Relaxed structures: ZrO2

The amount of Ru in ZrO2 was varied, by putting it in place of one Zr atom in cells of 48, 24 and 12 atoms. In each cell the atoms and the lattice relaxed.

ZrO2 (P21/c), relaxed in OFR2 (VASP):
{"group": "P2_1/c", "cell": {"a": 5.131, "b": 5.224, "c": 5.3, "beta": 99.45}, "sites": [["O", "4e", 0.0517, 0.742, 0.5205], ["O", "4e", 0.4286, 0.1614, 0.6604], ["Zr", "4e", 0.2229, 0.0428, 0.2901]]}

ZrO2 (P21/c), relaxed in HISS (our DFT code):
{"group": "P2_1/c", "cell": {"a": 5.143, "b": 5.184, "c": 5.308, "beta": 99.44}, "sites": [["O", "4e", 0.0484, 0.7434, 0.522], ["O", "4e", 0.4331, 0.1723, 0.6503], ["Zr", "4e", 0.2249, 0.0405, 0.2913]]}

Ru substituting for Zr in ZrO2 (P21/c), 6.25% Ru, spin-polarized, relaxed in HSE06 (our DFT code):
48
Lattice="4.2704 5.1374 5.2667 -4.3223 5.1945 -5.2814 -5.9555 -5.1434 5.2684" pbc="T T T"
Ru -3.32 5.293 -3.524
O -4.46 3.88 -2.504
O -2.568 6.14 -1.9
Zr -3.823 2.387 -1.084
O -2.176 3.575 -0.757
O -0.396 1.433 -0.33
O -5.395 1.275 -0.116
O -0.254 6.478 -0.133
O -4.974 3.919 0.123
O -3.033 6.84 0.721
O -8.295 1.628 0.798
O -3.033 1.674 0.769
Zr -6.559 2.789 1.124
Zr -1.299 2.768 1.07
Zr -1.339 8.02 1.087
Zr -4.23 0.234 1.531
Zr -4.212 5.372 1.484
Zr 0.884 5.396 1.535
O -7.706 -0.886 1.852
O -2.549 -0.932 1.906
O -2.548 4.235 1.856
O -0.564 1.244 2.419
O -5.791 1.323 2.505
O -0.693 6.512 2.501
O -5.373 -1.325 2.746
O -0.219 3.818 2.747
O -5.375 3.841 2.754
O -3.447 0.934 3.412
O -3.477 6.068 3.381
O 1.631 6.067 3.399
Zr -1.774 -0.234 3.748
Zr -1.779 4.957 3.716
Zr -6.85 -0.185 3.769
Zr 0.504 2.379 4.139
Zr -4.661 -2.837 4.156
Zr -4.653 2.424 4.155
O -2.979 -1.692 4.537
O -2.952 3.5 4.499
O 2.188 3.503 4.515
O -1.069 1.275 5.079
O -5.74 -1.19 5.383
O -0.603 3.899 5.382
O -5.75 4.061 5.425
O -3.868 1.694 6.035
Zr -2.155 2.769 6.341
O -3.399 -0.911 7.137
O -1.46 1.283 7.693
Zr -2.585 -0.172 9.005

Ru substituting for Zr in ZrO2 (P21/c), 6.25% Ru, spin-polarized, relaxed in PBEsol (our DFT code):
48
Lattice="4.2428 5.151 5.2286 -4.2946 5.2066 -5.2414 -5.9463 -5.1551 5.2523" pbc="T T T"
Ru -3.313 5.346 -3.523
O -4.413 3.899 -2.5
O -2.608 6.091 -1.846
Zr -3.813 2.389 -1.078
O -2.131 3.529 -0.791
O -0.38 1.387 -0.26
O -5.39 1.279 -0.091
O -0.277 6.47 -0.117
O -4.931 3.936 0.114
O -3.049 1.725 0.812
O -3.041 6.899 0.76
O -8.272 1.662 0.85
Zr -6.509 2.816 1.127
Zr -1.295 2.785 1.08
Zr -1.321 8.053 1.083
Zr -4.228 0.246 1.532
Zr -4.215 5.407 1.488
Zr 0.865 5.412 1.524
O -7.659 -0.864 1.822
O -2.518 4.299 1.807
O -2.523 -0.892 1.855
O -5.798 1.34 2.519
O -0.613 1.271 2.455
O -0.708 6.544 2.504
O -5.335 -1.326 2.734
O -0.209 3.834 2.722
O -5.341 3.853 2.724
O -3.469 0.895 3.439
O 1.603 6.04 3.419
O -3.496 6.052 3.41
Zr -1.762 -0.232 3.725
Zr -1.775 4.968 3.703
Zr -6.826 -0.198 3.753
Zr -4.668 -2.843 4.145
Zr -4.666 2.42 4.145
Zr 0.468 2.381 4.123
O -2.934 3.469 4.435
O 2.196 3.463 4.436
O -2.955 -1.734 4.479
O -1.097 1.27 5.089
O -0.604 3.918 5.34
O -5.709 -1.207 5.354
O -5.708 4.041 5.375
O -3.895 1.73 6.044
Zr -2.17 2.795 6.316
O -3.383 -0.879 7.063
O -1.498 1.303 7.687
Zr -2.584 -0.186 8.961

Ru substituting for Zr in ZrO2 (P21/c), 6.25% Ru, spin-polarized, relaxed in r2SCAN (our DFT code):
48
Lattice="4.2786 5.1631 5.2833 -4.33 5.2191 -5.2973 -5.9625 -5.1683 5.2806" pbc="T T T"
Ru -3.329 5.331 -3.547
O -4.461 3.896 -2.517
O -2.587 6.153 -1.892
Zr -3.831 2.398 -1.094
O -2.167 3.575 -0.776
O -0.394 1.423 -0.308
O -5.411 1.282 -0.117
O -0.265 6.502 -0.132
O -4.969 3.941 0.118
O -3.044 6.888 0.737
O -8.31 1.654 0.81
O -3.047 1.699 0.786
Zr -6.557 2.808 1.126
Zr -1.3 2.783 1.08
Zr -1.335 8.061 1.092
Zr -4.238 0.237 1.531
Zr -4.221 5.402 1.485
Zr 0.883 5.421 1.537
O -7.707 -0.884 1.84
O -2.541 4.273 1.845
O -2.543 -0.921 1.893
O -0.582 1.259 2.441
O -5.809 1.333 2.51
O -0.7 6.547 2.51
O -5.371 -1.331 2.751
O -0.21 3.839 2.754
O -5.371 3.86 2.752
O -3.462 0.923 3.435
O -3.491 6.085 3.406
O 1.629 6.082 3.425
Zr -1.779 4.982 3.73
Zr -6.856 -0.188 3.776
Zr -1.772 -0.233 3.758
Zr -4.67 -2.849 4.164
Zr -4.665 2.435 4.163
Zr 0.499 2.392 4.152
O -2.971 -1.714 4.532
O -2.946 3.501 4.494
O 2.202 3.506 4.513
O -1.078 1.279 5.102
O -5.737 -1.201 5.394
O -0.595 3.922 5.396
O -5.741 4.066 5.425
O -3.882 1.715 6.065
Zr -2.157 2.785 6.362
O -3.392 -0.902 7.14
O -1.47 1.294 7.722
Zr -2.581 -0.176 9.032

Ru substituting for Zr in ZrO2 (P21/c), 6.25% Ru, spin-polarized, relaxed in HISS (our DFT code):
48
Lattice="4.2712 5.1219 5.2588 -4.3214 5.178 -5.274 -5.9415 -5.1286 5.249" pbc="T T T"
Ru -3.318 5.269 -3.52
O -4.453 3.868 -2.508
O -2.57 6.119 -1.906
Zr -3.817 2.387 -1.083
O -2.173 3.568 -0.752
O -0.395 1.431 -0.328
O -5.388 1.272 -0.118
O -0.251 6.46 -0.13
O -4.967 3.904 0.112
O -3.027 6.814 0.711
O -8.282 1.613 0.782
O -3.03 1.664 0.759
Zr -6.549 2.769 1.109
Zr -1.301 2.752 1.065
Zr -1.338 7.983 1.08
Zr -4.22 0.224 1.526
Zr -4.205 5.347 1.479
Zr 0.888 5.369 1.534
O -7.692 -0.884 1.843
O -2.541 -0.933 1.902
O -2.543 4.217 1.855
O -0.56 1.235 2.411
O -5.778 1.319 2.497
O -0.688 6.489 2.498
O -5.361 -1.319 2.73
O -5.362 3.832 2.737
O -0.216 3.808 2.736
O -3.437 0.935 3.396
O -3.468 6.055 3.364
O 1.634 6.051 3.388
Zr -6.839 -0.177 3.749
Zr -1.767 -0.225 3.734
Zr -1.774 4.95 3.703
Zr -4.649 -2.819 4.144
Zr -4.639 2.426 4.144
Zr 0.511 2.379 4.132
O -2.968 -1.684 4.526
O -2.94 3.492 4.489
O 2.193 3.493 4.509
O -1.059 1.271 5.069
O -5.726 -1.189 5.359
O -0.595 3.886 5.366
O -5.733 4.049 5.406
O -3.856 1.685 6.012
Zr -2.147 2.756 6.322
O -3.385 -0.914 7.12
O -1.449 1.279 7.676
Zr -2.573 -0.165 8.979

Ru substituting for Zr in ZrO2 (P21/c), 12.5% Ru, spin-polarized, relaxed in HSE06 (our DFT code):
24
Lattice="4.3123 -0.0445 5.303 -5.1808 5.1895 -0.0325 -5.0798 -5.09 -0.0258" pbc="T T T"
O -4.878 -1.161 0.098
O -4.938 4.053 0.14
O -3.023 1.675 0.704
O -3.072 -3.546 0.787
Zr -6.387 -2.342 1.032
Zr -6.497 2.833 1.083
Zr -4.189 0.256 1.496
Ru 1.009 0.07 1.763
O -7.708 -0.878 1.851
O -2.54 -0.94 1.905
O -0.564 1.237 2.398
O -5.749 1.328 2.427
O -5.362 -1.294 2.737
O -0.136 -1.345 2.772
O 1.712 0.921 3.404
O -3.384 0.978 3.351
Zr -1.711 -0.183 3.724
Zr -6.847 -0.129 3.758
Zr 0.542 -2.843 4.201
Zr 0.499 2.402 4.153
O -2.943 -1.559 4.537
O -2.979 3.514 4.56
O -1.169 -3.715 4.968
O -1.066 1.328 5.088

Ru substituting for Zr in ZrO2 (P21/c), 12.5% Ru, spin-polarized, relaxed in PBEsol (our DFT code):
24
Lattice="4.2817 -0.0496 5.2609 -5.167 5.2032 -0.0184 -5.0607 -5.0978 -0.007" pbc="T T T"
O -4.843 -1.171 0.092
O -4.886 4.036 0.126
O -3.033 1.701 0.731
O -3.074 -3.524 0.828
Zr -6.373 -2.326 1.055
Zr -6.454 2.87 1.099
Zr -4.2 0.268 1.501
Ru 0.993 0.116 1.726
O -7.66 -0.857 1.829
O -2.52 -0.904 1.86
O -0.604 1.273 2.435
O -5.762 1.361 2.458
O -5.327 -1.278 2.725
O -0.115 -1.333 2.739
O -3.414 0.944 3.383
O 1.663 0.872 3.406
Zr -1.709 -0.186 3.706
Zr -6.829 -0.144 3.747
Zr 0.454 2.399 4.133
Zr 0.505 -2.85 4.171
O -2.921 -1.614 4.472
O -2.964 3.483 4.509
O -1.172 -3.771 4.996
O -1.103 1.308 5.101

Ru substituting for Zr in ZrO2 (P21/c), 12.5% Ru, spin-polarized, relaxed in r2SCAN (our DFT code):
24
Lattice="4.3193 -0.044 5.3189 -5.1895 5.2141 -0.0316 -5.0884 -5.1142 -0.0261" pbc="T T T"
O -4.879 -1.171 0.095
O -4.932 4.059 0.131
O -3.032 1.688 0.712
O -3.079 -3.548 0.799
Zr -6.399 -2.351 1.04
Zr -6.5 2.854 1.092
Zr -4.203 0.259 1.497
O -7.715 -0.884 1.847
Ru 1.01 0.084 1.757
O -2.54 -0.932 1.899
O -5.769 1.34 2.439
O -0.576 1.255 2.42
O -5.363 -1.295 2.742
O -0.132 -1.352 2.779
O 1.71 0.919 3.42
O -3.398 0.975 3.373
Zr -1.712 -0.183 3.737
Zr -6.857 -0.133 3.769
Zr 0.538 -2.855 4.209
Zr 0.491 2.414 4.164
O -2.942 -1.577 4.537
O -2.98 3.524 4.564
O -1.169 -3.748 4.999
O -1.077 1.328 5.111

Ru substituting for Zr in ZrO2 (P21/c), 12.5% Ru, spin-polarized, relaxed in HISS (our DFT code):
24
Lattice="4.3115 -0.0452 5.2946 -5.1712 5.1713 -0.0403 -5.073 -5.0747 -0.0297" pbc="T T T"
O -4.87 -1.16 0.09
O -4.926 4.039 0.134
O -3.018 1.663 0.693
O -3.067 -3.544 0.779
Zr -6.383 -2.339 1.025
Zr -6.487 2.81 1.069
Zr -4.178 0.244 1.491
O -7.694 -0.878 1.843
Ru 1.009 0.065 1.758
O -2.534 -0.945 1.904
O -0.558 1.229 2.389
O -5.735 1.32 2.417
O -5.35 -1.29 2.723
O -0.13 -1.339 2.763
O -3.373 0.98 3.332
O 1.71 0.917 3.388
Zr -1.706 -0.177 3.71
Zr -6.836 -0.125 3.738
Zr 0.507 2.402 4.147
Zr 0.545 -2.825 4.194
O -2.932 -1.553 4.527
O -2.967 3.502 4.549
O -1.161 -3.704 4.957
O -1.057 1.323 5.075

Ru substituting for Zr in ZrO2 (P21/c), 25% Ru, spin-polarized, relaxed in HSE06 (our DFT code):
12
Lattice="5.1125 -0.1052 0.0967 -0.1071 5.0738 0.0109 -0.7457 0.0305 5.287" pbc="T T T"
O 0.139 4.021 0.217
O 1.999 1.466 0.788
Zr 3.765 2.615 1.181
Ru 1.038 0.036 1.775
O 2.463 4.017 2.031
O 4.598 1.063 2.401
O -0.252 3.72 2.817
O 1.798 0.942 3.38
Zr 3.369 4.844 3.875
Zr 0.576 2.328 4.213
O 2.128 3.51 4.724
O 3.937 1.433 4.967

Ru substituting for Zr in ZrO2 (P21/c), 25% Ru, spin-polarized, relaxed in PBEsol (our DFT code):
12
Lattice="5.1133 -0.129 0.0796 -0.1306 5.0711 -0.0042 -0.7635 0.0178 5.2656" pbc="T T T"
O 0.147 4.016 0.185
O 1.987 1.432 0.768
Zr 3.756 2.609 1.165
Ru 1.032 0.043 1.751
O 2.448 3.983 1.992
O 4.575 1.07 2.413
O -0.261 3.733 2.783
O 1.769 0.901 3.37
Zr 3.337 4.806 3.825
Zr 0.522 2.312 4.164
O 2.1 3.466 4.678
O 3.902 1.389 4.953

Ru substituting for Zr in ZrO2 (P21/c), 25% Ru, spin-polarized, relaxed in r2SCAN (our DFT code):
12
Lattice="5.1272 -0.1066 0.0994 -0.1084 5.0949 0.0115 -0.7454 0.0314 5.3055" pbc="T T T"
O 0.145 4.034 0.212
O 2.006 1.475 0.791
Zr 3.779 2.625 1.193
Ru 1.042 0.037 1.777
O 2.47 4.029 2.038
O 4.606 1.068 2.417
O -0.257 3.73 2.826
O 1.81 0.953 3.392
Zr 3.381 4.864 3.894
Zr 0.577 2.341 4.223
O 2.133 3.528 4.743
O 3.949 1.435 4.994

Ru substituting for Zr in ZrO2 (P21/c), 25% Ru, spin-polarized, relaxed in r2SCAN+rVV10 (our DFT code):
12
Lattice="5.1152 -0.1081 0.1012 -0.1099 5.0851 0.0109 -0.7415 0.031 5.2896" pbc="T T T"
O 0.149 4.023 0.207
O 2.002 1.468 0.787
Zr 3.769 2.616 1.194
Ru 1.04 0.036 1.769
O 2.46 4.016 2.036
O 4.596 1.065 2.415
O -0.258 3.722 2.813
O 1.813 0.957 3.377
Zr 3.373 4.853 3.884
Zr 0.575 2.338 4.208
O 2.125 3.525 4.735
O 3.939 1.429 4.986

Ru substituting for Zr in ZrO2 (P21/c), 25% Ru, spin-polarized, relaxed in OFR2 (VASP):
12
Lattice="5.1138 -0.1142 0.0907 -0.1158 5.0877 0.0088 -0.752 0.0295 5.2813" pbc="T T T"
O 0.145 4.028 0.2
O 1.994 1.469 0.785
Zr 3.766 2.619 1.183
Ru 1.035 0.039 1.762
O 2.455 4.016 2.017
O 4.589 1.068 2.414
O -0.264 3.728 2.803
O 1.803 0.944 3.376
Zr 3.362 4.844 3.867
Zr 0.556 2.328 4.191
O 2.111 3.513 4.713
O 3.922 1.421 4.974

Ru substituting for Zr in ZrO2 (P21/c), 25% Ru, spin-polarized, relaxed in HISS (our DFT code):
12
Lattice="5.1037 -0.1011 0.1009 -0.1031 5.0579 0.0055 -0.7399 0.0243 5.2694" pbc="T T T"
O 0.149 4.002 0.211
O 1.997 1.456 0.785
Zr 3.757 2.603 1.178
Ru 1.037 0.034 1.769
O 2.465 4.005 2.025
O 4.594 1.062 2.398
O -0.241 3.711 2.8
O 1.793 0.938 3.365
Zr 3.365 4.831 3.857
Zr 0.576 2.329 4.202
O 2.136 3.493 4.709
O 3.937 1.422 4.957
